In7GaAl2P6As4 (C2)

This crystal was built from In4AlP3Sb2 (I-4m2; itself made from InP by substitution) by replacing Sb by As, then replacing 12.5% of the In by Ga in an ordered pattern.

VASP relaxed the cell in HSE06, with PBE PAW potentials (Al, P, Ga_d, As, In_d), a 450 eV cutoff, Gaussian smearing of 0.02 eV, 25% exact exchange screened at 0.2 1/Å, and energies, forces and stresses corrected to twice the k-points along each axis by r2SCAN's change. A copy was also relaxed with r2SCAN (VASP).

Computing times, on virtual CPUs of a shared Intel Xeon server
Method | k-points | One run
HSE06 (VASP) | 2×2×2 | 10 min on 16 CPUs
r2SCAN (VASP) | 4×3×3 | 4 min on 4 CPUs
r2SCAN+D3(BJ) (VASP) | 4×3×3 | 12 min on 2 CPUs
M06-2X (VASP) | 2×2×2 | 5.8 min on 16 CPUs
One run is the wall time to compute the 20-atom cell from scratch, at fixed geometry with those k-points, plus any analysis of its bands, orbitals and charges, which differs between methods. Semilocal runs correct the energies, forces and stresses of HSE06 (VASP) for a coarse k-mesh, and a single run's time leaves them out.

The formation energy's elemental references include orthorhombic P. The HSE06 k-mesh is coarse, which can put its gap about 0.1 eV off.

The crystal is monoclinic (C2). Its primitive cell in POSCAR format:
In7GaAl2P6As4
1.0
-4.1354 4.1289 0
-4.136 -4.1295 0
2.068 2.0647 14.6363
Al P Ga In As
2 6 1 7 4
Direct
0 0.0023 0.0046
0.5 0.5022 0.0044
0.7476 0.1 0.7005
0.2524 0.6005 0.7005
0.7525 0.5005 0.497
0.2475 0.9965 0.497
0.7384 0.908 0.2932
0.2616 0.3852 0.2932
0.5 0.0999 0.1999
0 0.5993 0.1987
0 0.4003 0.8006
0.5 0.9019 0.8037
0.5 0.2987 0.5973
0 0.7999 0.5998
0 0.1975 0.395
0.5 0.6977 0.3953
0.7531 0.7032 0.9118
0.2469 0.2086 0.9118
0.7384 0.2874 0.0978
0.2616 0.8104 0.0978

Property | HSE06 | r2SCAN
Band gap (eV) | 1.49 | 1.13
Formation energy (eV/atom) | −0.405 | −0.429
Volume per atom (Å³) | 24.99 | 25.06

In HSE06 the gap is direct in this ordered cell; the valence edge is mainly As p and P p; the conduction edge is mainly In s and P s. M06-2X typically makes a semiconductor's gap 2.3 eV too wide. The hybrid M06-2X in the program VASP disagrees on the band gap, giving 3.77 eV. SG4 in the program VASP disagrees on the formation energy, giving −0.203 eV/atom. The tight-binding model GFN1-xTB has no result, as it failed a test of convergence.

At 0 K, the machine-learned potential PET-OMAD-S finds no imaginary vibration in a supercell of 80 atoms. Its HSE06 energy of mixing from In4AlP3As2 and Ga4AlP3As2 in the I-4m2 structure is +5 meV/atom.